Relaxed structures from a DFT study of interstitial F in AlSb (F-43m)

They can include metastable forms and reference structures, such as a clean host or a free molecule. Learned potentials proposed many of the starting structures, and made any amorphous part.

A periodic cell (Al27FSb27, charge -1), relaxed in r2SCAN+rVV10:
55
Lattice="9.2372 0 -9.2372 0 9.2372 -9.2372 9.2372 9.2372 0" pbc="T T T"
Sb 13.901 13.849 -16.957
Sb 10.775 10.809 -16.915
Sb 16.926 16.964 -16.918
Al 9.244 6.177 -15.387
Al 12.316 9.264 -15.366
Al 12.63 15.222 -15.059
Sb 16.956 13.851 -13.89
Sb 10.766 7.722 -13.834
Sb 7.736 10.815 -13.82
Sb 13.841 10.822 -13.838
Sb 10.725 13.851 -13.795
F 13.835 14.278 -13.837
Sb 13.845 17.258 -13.842
Al 15.031 15.203 -12.64
Al 9.227 3.125 -12.302
Al 12.306 6.168 -12.296
Al 9.142 9.15 -12.255
Al 15.373 9.265 -12.314
Al 12.244 12.28 -12.246
Sb 7.519 7.505 -10.923
Sb 13.843 7.726 -10.76
Sb 16.921 10.808 -10.771
Sb 10.77 16.969 -10.763
Sb 10.75 4.661 -10.745
Sb 10.729 10.68 -10.737
Sb 4.633 10.819 -10.715
Sb 13.789 13.846 -10.717
Sb 7.706 13.864 -10.748
Al 6.191 9.154 -9.3
Al 9.227 0.032 -9.222
Al 6.153 3.122 -9.227
Al 12.306 3.126 -9.22
Al 3.055 6.181 -9.2
Al 15.399 6.181 -9.24
Al 9.222 6.286 -9.23
Al 9.223 12.269 -9.223
Al 12.256 9.16 -9.147
Sb 7.708 4.66 -7.705
Sb 4.612 7.723 -7.678
Sb 7.715 10.679 -7.712
Sb 13.826 10.814 -7.735
Sb 10.747 13.859 -7.699
Sb 10.913 7.515 -7.537
Al 6.195 0.135 -6.191
Al 3.067 3.093 -6.153
Al 9.303 9.156 -6.186
Al 6.204 12.276 -6.196
Al 9.229 3.121 -6.148
Al 6.153 6.163 -6.149
Sb 4.609 4.629 -4.605
Sb 7.684 7.723 -4.609
Sb 10.72 10.818 -4.629
Al 6.157 3.095 -3.061
Al 9.211 6.185 -3.054
Al 3.023 0.141 -3.018

A periodic cell (Al27FSb27, charge +1), relaxed in r2SCAN+rVV10:
55
Lattice="9.2372 0 -9.2372 0 9.2372 -9.2372 9.2372 9.2372 0" pbc="T T T"
Sb 13.808 13.769 -16.878
Sb 16.82 16.757 -16.945
Sb 10.201 10.532 -16.413
Al 18.434 15.332 -15.365
Al 12.222 9.212 -15.213
Sb 7.875 10.635 -14.032
Sb 10.769 7.547 -13.763
Sb 13.806 10.789 -13.789
Sb 16.898 13.805 -13.82
Sb 13.844 16.91 -13.847
Sb 10.793 13.961 -13.738
Al 9.291 9.171 -12.268
Al 15.346 9.226 -12.265
Al 18.453 12.277 -12.291
Al 15.383 15.381 -12.299
Al 12.304 12.339 -12.243
Sb 4.846 10.803 -11.004
Sb 7.683 7.688 -10.764
Sb 7.735 13.841 -10.806
Sb 10.756 4.555 -10.727
Sb 13.825 7.647 -10.747
Sb 10.782 10.759 -10.746
Sb 16.874 10.789 -10.73
Sb 13.824 13.909 -10.72
Sb 10.79 17.074 -10.678
Al 6.164 9.284 -9.256
Al 6.078 15.255 -9.265
Al 3.038 6.206 -9.181
Al 9.246 6.177 -9.237
Al 12.314 9.213 -9.208
Al 18.277 9.158 -9.18
Al 9.238 12.306 -9.223
Al 15.343 12.332 -9.206
F 2.562 10.946 -8.842
Sb 7.575 4.757 -7.726
Sb 10.755 7.7 -7.674
Sb 4.513 7.856 -7.702
Sb 7.698 10.775 -7.683
Sb 13.846 10.765 -7.675
Sb 10.766 13.85 -7.682
Al 12.297 6.162 -6.158
Al 6.065 6.31 -6.167
Al 15.358 9.153 -6.207
Al 3.075 3.077 -6.149
Al 9.184 3.445 -6.127
Al 9.222 9.245 -6.129
Al 6.141 12.258 -6.123
Sb 4.652 4.623 -4.662
Sb 7.667 7.738 -4.582
Sb 10.776 10.783 -4.61
Al 6.353 3.118 -3.281
Al 3.104 0.033 -3.087
Al 3.098 6.05 -3.024
Al 9.244 6.285 -2.987
Al 3.339 3.124 -0.232

A periodic cell (Al27FSb27, atomic moments summing to 0.5 μB), relaxed in r2SCAN+rVV10:
55
Lattice="9.2372 0 -9.2372 0 9.2372 -9.2372 9.2372 9.2372 0" pbc="T T T"
Al 15.303 15.293 -18.449
Al 18.36 18.391 -18.412
Sb 13.772 13.766 -16.898
Sb 16.819 16.812 -16.926
Sb 10.193 10.315 -16.306
Al 15.375 12.283 -15.368
Al 18.446 15.373 -15.37
Al 15.39 18.464 -15.396
Al 12.313 9.165 -15.284
Sb 7.723 10.797 -13.895
Sb 10.78 7.598 -13.777
Sb 13.84 10.762 -13.805
Sb 16.907 13.831 -13.831
Sb 10.785 13.924 -13.782
Sb 13.85 16.938 -13.85
Al 12.306 6.094 -12.255
Al 6.146 6.159 -12.303
Al 9.246 9.237 -12.335
Al 15.381 9.221 -12.265
Al 12.303 12.319 -12.286
Al 18.449 12.292 -12.294
Sb 4.792 10.801 -10.94
Sb 7.7 7.713 -10.79
Sb 10.76 10.777 -10.765
Sb 7.709 13.885 -10.765
Sb 13.838 13.874 -10.754
Sb 10.734 4.592 -10.742
Sb 13.833 7.669 -10.743
Sb 16.917 10.768 -10.726
Sb 10.796 17.018 -10.722
Al 6.179 9.277 -9.261
Al 6.137 3.089 -9.217
Al 3.067 6.182 -9.216
Al 9.233 6.193 -9.233
Al 12.307 9.241 -9.224
Al 9.235 12.329 -9.228
F 2.476 10.902 -8.922
Sb 7.644 4.7 -7.716
Sb 10.768 7.713 -7.677
Sb 4.597 7.777 -7.725
Sb 7.702 10.789 -7.685
Sb 13.846 10.782 -7.683
Sb 10.772 13.868 -7.685
Al 6.119 6.239 -6.168
Al 3.079 3.093 -6.149
Al 9.187 3.27 -6.111
Al 12.305 6.166 -6.146
Al 9.232 9.253 -6.133
Sb 4.618 4.655 -4.633
Sb 7.688 7.718 -4.594
Sb 10.779 10.795 -4.605
Al 6.249 3.154 -3.171
Al 3.102 0.035 -3.074
Al 9.251 6.238 -3.013
Al 3.252 3.1 -0.238

A periodic cell (Al27FSb27, charge +1), relaxed in r2SCAN+rVV10:
55
Lattice="9.2372 0 -9.2372 0 9.2372 -9.2372 9.2372 9.2372 0" pbc="T T T"
Sb 10.776 10.772 -16.957
Sb 13.749 14.001 -16.99
Sb 16.943 16.939 -16.975
Al 15.306 12.456 -15.46
Al 9.21 12.268 -15.41
Al 15.391 18.437 -15.422
Al 12.241 15.353 -15.249
Sb 10.777 7.703 -13.894
Sb 7.674 10.738 -13.87
Sb 13.907 10.766 -13.945
Sb 16.924 13.878 -13.884
Sb 10.779 13.7 -13.796
Sb 13.841 16.942 -13.847
Al 9.255 3.214 -12.262
Al 3.079 9.241 -12.309
Al 9.225 9.203 -12.341
Al 12.36 12.191 -12.31
Al 9.296 15.332 -12.315
Al 15.374 15.37 -12.326
Sb 14.094 7.707 -11.056
Sb 7.655 7.703 -10.793
Sb 10.751 10.732 -10.79
Sb 4.59 10.827 -10.788
Sb 16.986 10.767 -10.847
Sb 7.685 13.849 -10.81
Sb 13.842 13.806 -10.807
Sb 10.787 16.923 -10.798
Sb 10.79 4.752 -10.706
Al 12.56 9.267 -9.559
Al 6.113 9.243 -9.278
Al 15.326 12.183 -9.313
Al 9.254 12.345 -9.277
Al 12.321 15.366 -9.275
Al 12.284 3.107 -9.238
Al 9.057 6.105 -9.197
F 11.771 7.856 -8.872
Sb 7.574 10.91 -7.795
Sb 7.589 4.454 -7.743
Sb 4.61 7.686 -7.741
Sb 13.806 10.693 -7.716
Sb 10.771 13.868 -7.721
Sb 10.24 7.474 -7.199
Al 6.126 6.093 -6.25
Al 3.085 9.226 -6.198
Al 12.323 12.33 -6.209
Al 9.229 15.406 -6.183
Al 9.177 9.627 -6.139
Sb 7.89 7.562 -4.843
Sb 4.614 4.612 -4.644
Sb 10.828 10.907 -4.528
Al 6.384 9.267 -3.329
Al 6.154 3.068 -3.113
Al 3.091 6.188 -3.119
Al 6.166 6.196 -0.055
Al 9.253 9.232 -0.032

A periodic cell (Al27FSb27, charge +1), relaxed in r2SCAN+rVV10:
55
Lattice="9.2372 0 -9.2372 0 9.2372 -9.2372 9.2372 9.2372 0" pbc="T T T"
Sb 10.746 10.836 -16.956
Sb 13.864 13.869 -16.965
Sb 16.876 16.991 -16.949
Al 12.347 15.385 -15.397
Al 6.131 9.198 -15.301
Al 9.278 12.327 -15.316
Sb 13.866 10.712 -14.002
Sb 17.015 13.849 -14.019
Sb 10.765 7.71 -13.892
Sb 7.701 10.776 -13.834
Sb 10.836 13.886 -13.804
Sb 13.828 16.88 -13.767
Al 6.322 6.123 -12.418
Al 12.326 12.166 -12.426
Al 9.24 9.221 -12.319
Sb 14.33 13.363 -11.098
Sb 16.82 10.908 -10.906
Sb 10.788 4.636 -10.808
Sb 7.714 7.677 -10.768
Sb 13.85 7.705 -10.806
Sb 4.619 10.8 -10.789
Sb 10.793 10.754 -10.783
Sb 7.695 13.878 -10.796
Sb 10.566 17.153 -10.793
F 12.89 14.895 -10.497
Al 6.143 9.232 -9.278
Al 9.229 12.313 -9.293
Al 9.061 0.184 -9.22
Al 9.276 6.157 -9.243
Al 2.793 6.441 -9.161
Al 12.327 9.217 -9.244
Al 6.226 3.031 -8.997
Sb 7.715 10.752 -7.761
Sb 10.776 13.84 -7.751
Sb 4.613 7.706 -7.729
Sb 10.802 7.691 -7.687
Sb 7.777 4.662 -7.625
Sb 13.825 10.72 -7.626
Al 9.268 15.452 -6.267
Al 3.083 3.113 -6.157
Al 6.141 6.181 -6.163
Al 3.027 9.218 -6.245
Al 9.248 9.246 -6.186
Al 6.175 12.296 -6.246
Sb 4.625 4.636 -4.626
Sb 7.71 7.712 -4.647
Sb 10.789 10.785 -4.65
Al 3.054 0.03 -3.059
Al 0.032 3.131 -3.147
Al 6.16 3.092 -3.087
Al 3.073 6.178 -3.116
Al 9.231 6.185 -3.076
Al 6.122 9.219 -3.143
Al 3.079 3.1 -0.022
Al 6.155 6.175 -0.026

A periodic cell (Al27FSb27, charge -1), relaxed in r2SCAN+rVV10:
55
Lattice="9.2372 0 -9.2372 0 9.2372 -9.2372 9.2372 9.2372 0" pbc="T T T"
Sb 10.79 10.739 -16.943
Sb 13.862 13.818 -16.917
Sb 16.944 16.899 -16.946
Al 9.252 12.285 -15.401
Al 18.42 15.318 -15.366
Al 12.335 15.372 -15.387
Al 15.408 18.449 -15.416
Sb 10.788 7.644 -13.897
Sb 7.715 10.743 -13.859
Sb 13.864 10.755 -13.862
Sb 10.786 13.833 -13.85
Sb 13.847 16.949 -13.889
Sb 16.806 13.884 -13.809
Al 9.334 9.233 -12.357
Al 18.416 12.319 -12.368
Al 6.172 12.305 -12.332
Al 12.343 12.297 -12.313
Al 9.253 15.383 -12.303
Al 6.059 6.32 -12.135
Sb 10.784 4.553 -10.802
Sb 7.937 7.655 -10.8
Sb 13.852 7.652 -10.784
Sb 16.94 10.739 -10.787
Sb 4.592 10.823 -10.822
Sb 10.804 10.773 -10.77
Sb 7.71 13.828 -10.78
Sb 10.804 16.906 -10.771
F 4.963 7.707 -10.712
Sb 13.846 13.805 -10.74
Al 5.897 8.853 -9.596
Al 9.248 18.432 -9.253
Al 9.321 6.09 -9.216
Al 12.322 9.199 -9.239
Al 9.151 12.196 -9.211
Al 3.089 12.3 -9.237
Al 15.403 12.271 -9.241
Al 12.292 15.33 -9.192
Al 6.154 15.351 -9.237
Sb 7.5 10.578 -7.875
Sb 7.708 4.589 -7.705
Sb 10.791 7.677 -7.675
Sb 13.854 10.753 -7.697
Sb 10.693 13.776 -7.7
Sb 4.593 7.622 -7.632
Al 3.092 9.202 -6.151
Al 9.149 9.245 -6.241
Al 6.217 12.235 -6.2
Al 12.273 12.274 -6.164
Al 6.166 6.113 -6.141
Sb 10.702 10.742 -4.655
Sb 4.612 4.568 -4.638
Sb 7.704 7.666 -4.62
Al 3.079 6.112 -3.093
Al 6.151 9.198 -3.085
Al 12.3 9.246 -3.102

A periodic cell (Al64FSb64, charge -1), relaxed in r2SCAN+rVV10:
129
Lattice="-12.3163 0 12.3163 0 12.3163 12.3163 -12.3163 12.3163 0" pbc="T T T"
Al -9.248 9.237 0.021
Al -3.082 0.002 3.084
Al -9.235 12.311 3.079
Sb -4.614 4.618 4.616
Sb -7.697 7.697 4.619
Sb -10.782 10.77 4.616
Sb -13.852 13.861 4.621
Al -6.111 0.11 6.114
Al -9.238 3.077 6.159
Al -6.156 6.154 6.159
Al -0.006 6.162 6.157
Al -15.38 9.236 6.151
Al -9.237 9.235 6.159
Al -3.073 9.233 6.161
Al -12.319 12.311 6.161
Al -15.378 15.411 6.167
Al -9.227 15.399 6.171
Sb -7.695 4.615 7.701
Sb -10.777 7.697 7.699
Sb -4.614 7.692 7.701
Sb -13.86 10.78 7.702
Sb -7.695 10.775 7.701
Sb -10.775 13.848 7.697
Sb -16.89 13.877 7.715
Sb -13.842 16.936 7.706
Al -15.387 6.169 9.244
Al -9.237 6.153 9.239
Al -12.322 9.233 9.239
Al -6.155 9.232 9.24
Al -0.018 9.237 9.249
Al -9.238 12.311 9.244
Al -3.077 12.314 9.236
Al -12.348 15.346 9.247
Al -18.471 15.389 9.241
Al -15.389 18.469 9.244
Al -9.279 0.106 9.283
Al -15.469 12.227 9.276
Al -9.286 18.435 9.285
Sb -17.084 10.593 10.627
Sb -10.778 4.616 10.782
Sb -13.861 7.708 10.791
Sb -7.694 7.692 10.78
Sb -10.775 10.77 10.781
Sb -4.613 10.772 10.782
Sb -13.891 13.796 10.769
Sb -19.997 13.876 10.822
Sb -7.693 13.854 10.78
Sb -16.925 16.925 10.782
Sb -10.806 16.86 10.803
Sb -13.855 20.005 10.793
Al -18.435 12.227 12.243
Al -12.311 0.001 12.313
Al -15.399 3.086 12.314
Al -18.47 6.17 12.326
Al -12.316 6.167 12.316
Al -9.234 9.23 12.324
Al -15.44 9.284 12.272
Al -12.323 12.302 12.33
Al -6.159 12.312 12.319
Al -21.543 15.41 12.335
Al -15.396 15.358 12.314
Al -9.243 15.356 12.35
Al -12.32 18.442 12.321
Al -18.464 18.468 12.319
Al -15.389 21.547 12.323
Sb -16.94 13.795 13.821
Sb -7.703 16.943 13.846
Sb -13.856 4.624 13.856
Sb -16.923 7.71 13.852
Sb -10.782 7.7 13.863
Sb -13.848 10.746 13.863
Sb -20.011 10.781 13.853
Sb -7.699 10.78 13.861
Sb -10.764 13.801 13.894
Sb -23.09 13.86 13.86
Sb -4.619 13.861 13.854
Sb -20 16.935 13.869
Sb -13.855 16.9 13.857
Sb -16.918 20.005 13.859
Sb -10.793 20.005 13.857
Sb -13.855 23.1 13.857
Al -12.313 3.085 15.398
Al -15.396 6.169 15.394
Al -9.233 6.161 15.389
Al -18.474 9.235 15.391
Al -6.146 9.236 15.38
Al -12.263 9.271 15.447
Al -15.377 12.303 15.388
Al -18.462 15.345 15.365
Al -12.309 15.364 15.401
Al -6.164 15.413 15.378
Al -15.391 18.441 15.393
Al -9.241 18.474 15.395
Al -12.323 21.546 15.392
Al -9.27 12.232 15.47
Sb -13.85 7.704 16.928
Sb -16.93 10.773 16.933
Sb -13.816 13.803 16.949
Sb -20.016 13.851 16.936
Sb -7.712 13.882 16.894
Sb -23.086 16.938 16.94
Sb -16.907 16.86 16.909
Sb -10.78 16.931 16.932
Sb -19.966 19.978 16.887
Sb -13.859 20.005 16.922
Sb -16.938 23.097 16.94
Sb -10.626 10.602 17.084
Al -12.24 12.231 18.441
Al -18.427 18.431 18.431
Al -18.469 12.312 18.473
Al -15.362 15.356 18.471
Al -12.317 18.474 18.471
Al -21.228 21.352 18.798
Sb -13.851 10.782 20.012
Sb -16.935 13.856 20.02
Sb -10.817 13.879 20.002
Sb -13.866 16.943 20.01
Sb -20.017 16.952 20.016
Sb -16.885 19.978 19.971
F -20.018 20.425 20.019
Sb -20.011 23.384 20.014
Sb -23.143 19.981 20.059
Al -18.816 21.336 21.218
Al -18.486 15.405 21.546
Al -12.333 15.412 21.548
Sb -13.858 13.86 23.093
Sb -16.939 16.943 23.09
Sb -20.063 19.978 23.148
Sb -23.088 23.096 23.089

A periodic cell (Al64FSb64, charge +1), relaxed in r2SCAN+rVV10:
129
Lattice="-12.3163 0 12.3163 0 12.3163 12.3163 -12.3163 12.3163 0" pbc="T T T"
Al -9.236 12.201 3.227
Sb -4.596 4.619 4.581
Sb -7.681 7.698 4.584
Sb -13.814 13.796 4.57
Sb -10.809 10.664 4.695
Al -3.023 3.093 6.093
Al -6.133 6.167 6.119
Al -9.208 9.166 6.192
Al -12.306 12.286 6.185
Al -9.236 15.399 6.17
Sb -16.855 13.845 7.607
Sb -7.678 4.636 7.654
Sb -10.788 7.666 7.7
Sb -4.606 7.702 7.673
Sb -13.868 10.76 7.7
Sb -7.695 10.768 7.685
Sb -10.771 13.85 7.692
Sb -13.83 16.938 7.666
Al -6.031 3.129 9.101
Al -9.223 0.039 9.219
Al -9.219 6.158 9.215
Al -3.051 6.171 9.203
Al -12.309 9.231 9.23
Al -6.149 9.232 9.217
Al -15.391 12.319 9.232
Al -9.23 12.307 9.227
Al -12.308 15.4 9.223
Sb -19.851 13.884 10.604
Sb -10.785 4.638 10.747
Sb -16.905 16.956 10.747
Sb -13.858 7.697 10.762
Sb -7.695 7.701 10.759
Sb -16.938 10.781 10.77
Sb -10.774 10.776 10.763
Sb -4.619 10.77 10.763
Sb -13.85 13.863 10.758
Sb -7.696 13.851 10.762
Sb -10.772 16.937 10.764
Sb -13.835 20.02 10.752
Al -8.98 3.226 12.045
Al -18.482 6.172 12.308
Al -12.301 6.186 12.303
Al -6.153 6.159 12.286
Al -15.389 9.246 12.3
Al -9.229 9.245 12.297
Al -3.128 9.17 12.28
Al -0.159 12.201 12.309
Al -12.309 12.325 12.298
Al -6.159 12.31 12.299
Al -18.466 12.352 12.289
Al -15.386 15.404 12.293
Al -9.233 15.394 12.299
Al -3.103 15.399 12.303
Al -12.317 18.47 12.301
Al -9.249 21.558 12.318
F -22.116 14.219 12.849
Sb -13.89 4.668 13.812
Sb -16.953 7.731 13.836
Sb -10.773 7.719 13.841
Sb -20.044 10.826 13.828
Sb -13.852 10.79 13.834
Sb -7.697 10.78 13.842
Sb -16.923 13.865 13.836
Sb -10.774 13.863 13.839
Sb -4.623 13.852 13.84
Sb -13.856 16.936 13.841
Sb -7.697 16.936 13.837
Sb -10.778 20.004 13.845
Sb -19.997 16.952 13.851
Sb -16.956 19.984 13.854
Sb -13.946 22.983 13.88
Sb -23.545 13.497 14.301
Al -15.41 6.206 15.378
Al -9.233 6.187 15.368
Al -6.164 9.236 15.377
Al -18.488 9.279 15.372
Al -12.313 9.261 15.378
Al -15.388 12.324 15.378
Al -9.236 12.325 15.376
Al -3.116 12.291 15.377
Al -18.47 15.384 15.374
Al -12.316 15.397 15.377
Al -6.157 15.4 15.375
Al -15.409 18.449 15.387
Al -9.234 18.469 15.383
Al -12.336 21.494 15.402
Al -12.386 3.257 15.459
Sb -13.85 7.722 16.915
Sb -16.933 10.793 16.917
Sb -10.772 10.79 16.92
Sb -20.022 13.869 16.933
Sb -13.856 13.865 16.92
Sb -7.695 13.863 16.915
Sb -16.951 16.921 16.932
Sb -10.777 16.933 16.919
Sb -20.011 20.018 16.924
Sb -13.88 19.978 16.944
Sb -16.95 23.08 16.935
Sb -23.059 16.989 16.962
Al -12.312 6.211 18.479
Al -15.392 9.254 18.458
Al -9.234 9.25 18.456
Al -18.475 12.315 18.467
Al -12.318 12.325 18.456
Al -6.165 12.323 18.459
Al -15.403 15.387 18.466
Al -9.229 15.404 18.452
Al -12.323 18.447 18.472
Al -18.48 18.475 18.466
Al -15.405 21.542 18.471
Sb -13.852 10.791 20.003
Sb -16.943 13.856 20.011
Sb -10.773 13.865 19.99
Sb -20.019 16.948 20.015
Sb -13.868 16.919 20.016
Sb -16.947 20.012 20.012
Sb -23.084 20.053 20.022
Sb -20.019 23.102 20.005
Al -15.4 12.316 21.544
Al -18.481 15.399 21.545
Al -12.308 15.386 21.538
Al -15.401 18.474 21.544
Al -18.48 21.564 21.546
Al -12.303 9.283 21.56
Al -21.559 18.49 21.55
Sb -13.865 13.869 23.091
Sb -16.948 16.945 23.083
Sb -20.021 20.03 23.088
Sb -23.075 23.145 23.116

A periodic cell (Al64FSb64, atomic moments summing to 0.4 μB), relaxed in r2SCAN+rVV10:
129
Lattice="-12.3163 0 12.3163 0 12.3163 12.3163 -12.3163 12.3163 0" pbc="T T T"
Al -6.163 6.166 0
Sb -11.324 13.395 2.116
Al -6.155 3.078 3.075
Al -9.235 6.16 3.074
Al -0.085 3.198 3.164
Al -9.232 12.233 3.183
Sb -4.616 4.626 4.606
Sb -7.692 7.715 4.593
Sb -13.884 13.86 4.638
Sb -10.78 10.683 4.688
Al -3.079 3.094 6.15
Al -6.152 6.181 6.126
Al -12.315 12.306 6.147
Al -9.228 3.082 6.151
Al -0.004 6.187 6.181
Al -9.234 9.169 6.205
Al -6.162 12.302 6.176
Al -9.241 15.39 6.17
Sb -16.881 13.826 7.635
Sb -7.681 4.637 7.664
Sb -10.789 7.653 7.718
Sb -4.615 7.699 7.692
Sb -13.851 10.765 7.688
Sb -7.703 10.751 7.706
Sb -10.781 13.844 7.696
Sb -13.853 16.936 7.695
Al -6.024 3.13 9.103
Al -9.231 6.141 9.234
Al -3.054 6.179 9.231
Al -12.314 9.23 9.231
Al -6.159 9.221 9.243
Al -21.514 12.346 9.231
Al -15.383 12.306 9.228
Al -9.236 12.307 9.234
Al -12.314 15.393 9.23
Al -6.163 15.394 9.243
Al -9.24 18.481 9.241
Al -3.078 12.309 9.26
Sb -19.81 13.883 10.583
Sb -10.786 4.623 10.761
Sb -13.853 7.69 10.769
Sb -7.699 7.677 10.781
Sb -16.924 10.767 10.767
Sb -10.776 10.77 10.773
Sb -4.625 10.756 10.783
Sb -7.7 13.847 10.776
Sb -13.852 13.851 10.768
Sb -10.775 16.931 10.772
Sb -16.905 16.95 10.761
Sb -13.838 20.027 10.773
Al -9.027 3.125 12.037
Al -12.306 6.168 12.314
Al -15.388 9.233 12.308
Al -9.234 9.232 12.31
Al -21.557 9.251 12.318
Al -18.454 12.345 12.276
Al -12.314 12.314 12.311
Al -6.159 12.308 12.315
Al -15.386 15.396 12.306
Al -9.236 15.393 12.313
Al -3.088 15.391 12.321
Al -18.506 18.418 12.315
Al -12.313 18.474 12.312
Al -15.464 21.469 12.314
Al -12.421 24.54 12.35
F -22.133 14.028 12.594
Sb -13.882 4.658 13.839
Sb -20.023 10.829 13.825
Sb -16.922 13.854 13.846
Sb -16.951 7.722 13.851
Sb -10.777 7.706 13.857
Sb -13.855 10.777 13.851
Sb -7.698 10.768 13.854
Sb -4.62 13.845 13.857
Sb -10.775 13.853 13.852
Sb -20.051 16.878 13.854
Sb -13.85 16.931 13.85
Sb -7.697 16.933 13.853
Sb -16.982 19.944 13.863
Sb -10.775 20.014 13.851
Sb -13.95 22.983 13.861
Al -15.413 6.191 15.392
Al -9.244 6.152 15.379
Al -12.317 9.245 15.398
Al -18.49 9.281 15.372
Al -15.392 12.316 15.395
Al -9.235 12.313 15.391
Al -18.48 15.365 15.39
Al -12.314 15.392 15.392
Al -15.404 18.444 15.4
Al -18.478 21.537 15.39
Al -12.331 21.524 15.404
Al -15.397 24.619 15.393
Sb -13.858 7.709 16.937
Sb -16.936 10.784 16.936
Sb -10.774 10.779 16.936
Sb -13.853 13.854 16.935
Sb -7.695 13.854 16.928
Sb -16.95 16.909 16.936
Sb -10.772 16.931 16.929
Sb -20.017 19.996 16.926
Sb -13.867 19.982 16.942
Sb -16.938 23.077 16.927
Sb -20.015 13.847 16.955
Sb -23.083 16.971 16.969
Al -15.395 9.248 18.48
Al -9.237 9.226 18.465
Al -12.312 12.319 18.477
Al -6.162 12.302 18.46
Al -15.409 15.373 18.479
Al -12.326 18.444 18.48
Al -18.477 18.464 18.473
Al -15.397 21.542 18.47
Sb -13.853 10.787 20.022
Sb -16.94 13.84 20.033
Sb -10.764 13.858 20.01
Sb -20.019 16.935 20.021
Sb -13.868 16.907 20.021
Sb -23.096 20.038 20.035
Sb -16.936 20.004 20.011
Sb -20.018 23.081 20.004
Al -18.473 21.551 21.546
Al -12.295 9.283 21.58
Al -12.314 15.375 21.556
Al -15.398 18.465 21.553
Sb -13.851 13.85 23.116
Sb -16.94 16.935 23.098
Sb -20.018 20.024 23.094
Sb -23.07 23.149 23.116

A periodic cell (Al27FSb27, charge -1), relaxed in r2SCAN+rVV10:
55
Lattice="9.2372 0 -9.2372 0 9.2372 -9.2372 9.2372 9.2372 0" pbc="T T T"
Sb 10.739 10.761 -16.914
Sb 13.829 13.844 -16.931
Sb 16.898 16.916 -16.917
Al 12.284 9.22 -15.375
Al 15.318 12.314 -15.359
Al 12.299 15.32 -15.352
Al 18.444 15.377 -15.381
Sb 10.747 7.671 -13.834
Sb 7.651 10.766 -13.835
Sb 13.819 10.753 -13.818
Sb 10.726 13.837 -13.814
Sb 16.892 13.845 -13.835
Sb 13.815 16.916 -13.839
Al 12.324 6.176 -12.266
Al 9.193 9.212 -12.318
Al 6.148 12.336 -12.274
Al 12.269 12.288 -12.297
Al 18.43 12.308 -12.283
Al 15.351 15.379 -12.285
Al 12.283 18.455 -12.284
Sb 10.752 4.603 -10.773
Sb 4.587 10.77 -10.769
Sb 10.721 10.755 -10.801
Sb 16.889 10.764 -10.759
Sb 10.736 16.913 -10.763
Sb 7.664 7.681 -10.749
Sb 13.813 7.762 -10.725
Sb 13.808 13.834 -10.746
Sb 7.71 13.865 -10.746
Al 15.355 6.158 -9.254
Al 12.279 3.059 -9.219
Al 9.181 6.086 -9.232
Al 6.087 9.207 -9.226
Al 18.438 9.222 -9.224
Al 9.219 12.246 -9.179
Al 15.351 12.288 -9.204
Al 12.265 15.38 -9.203
Al 12.173 9.269 -9.125
Sb 7.635 4.6 -7.665
Sb 10.774 7.509 -7.701
Sb 4.586 7.665 -7.666
F 10.588 10.488 -7.73
Sb 7.535 10.802 -7.704
Sb 13.824 10.772 -7.656
Sb 10.747 13.836 -7.662
Al 9.563 9.56 -6.52
Al 3.09 3.108 -6.093
Al 9.199 3.066 -6.139
Al 6.215 6.235 -6.074
Al 15.361 9.223 -6.143
Sb 7.828 7.879 -4.733
Sb 4.643 4.669 -4.581
Sb 10.792 10.821 -4.531
Al 9.145 6.21 -3.12
Al 6.172 9.179 -3.101

A periodic cell (Al27FSb27, charge +1), relaxed in r2SCAN+rVV10:
55
Lattice="9.2372 0 -9.2372 0 9.2372 -9.2372 9.2372 9.2372 0" pbc="T T T"
Al 12.323 12.286 -18.429
Sb 10.844 10.661 -16.936
Sb 13.844 13.862 -16.927
Sb 16.919 16.95 -16.938
Al 9.395 12.28 -15.429
Al 15.373 12.312 -15.391
Al 12.343 15.417 -15.387
Al 18.447 15.413 -15.39
Sb 13.843 10.77 -13.853
Sb 7.668 10.909 -13.93
Sb 10.805 13.89 -13.855
Sb 16.914 13.861 -13.867
Sb 13.869 16.994 -13.873
Sb 10.712 7.716 -13.817
Al 9.203 9.371 -12.374
Al 15.385 15.414 -12.352
Al 12.321 12.326 -12.316
Al 12.105 6.212 -12.119
Sb 7.631 7.826 -10.872
Sb 16.927 10.649 -10.881
Sb 4.607 10.791 -10.777
Sb 10.77 10.818 -10.773
Sb 7.682 13.885 -10.762
Sb 13.866 13.889 -10.8
Sb 10.788 16.928 -10.795
Sb 13.805 7.712 -10.73
Sb 10.594 4.533 -10.611
Al 15.444 12.266 -9.412
Al 9.27 6.511 -9.274
Al 9.237 18.446 -9.255
Al 15.373 6.168 -9.224
Al 6.138 9.276 -9.215
Al 12.375 9.37 -9.21
Al 9.226 12.342 -9.237
Al 12.307 15.391 -9.239
Sb 8.162 4.393 -8.164
Sb 4.619 7.683 -7.704
Sb 7.687 10.806 -7.698
Sb 13.934 10.911 -7.679
Sb 10.75 13.888 -7.696
Sb 10.868 7.828 -7.639
F 6.6 4.835 -6.678
Al 6.174 0.043 -6.179
Al 3.048 3.126 -6.155
Al 9.2 9.268 -6.15
Al 3.1 9.17 -6.11
Al 5.852 6.222 -5.871
Sb 7.69 7.654 -4.647
Sb 10.769 10.786 -4.628
Sb 4.369 4.621 -4.385
Al 3.074 0.017 -3.085
Al 6.134 3.126 -3.056
Al 9.23 6.156 -3.073
Al 6.101 9.152 -3.13
Al 9.184 12.284 -3.111
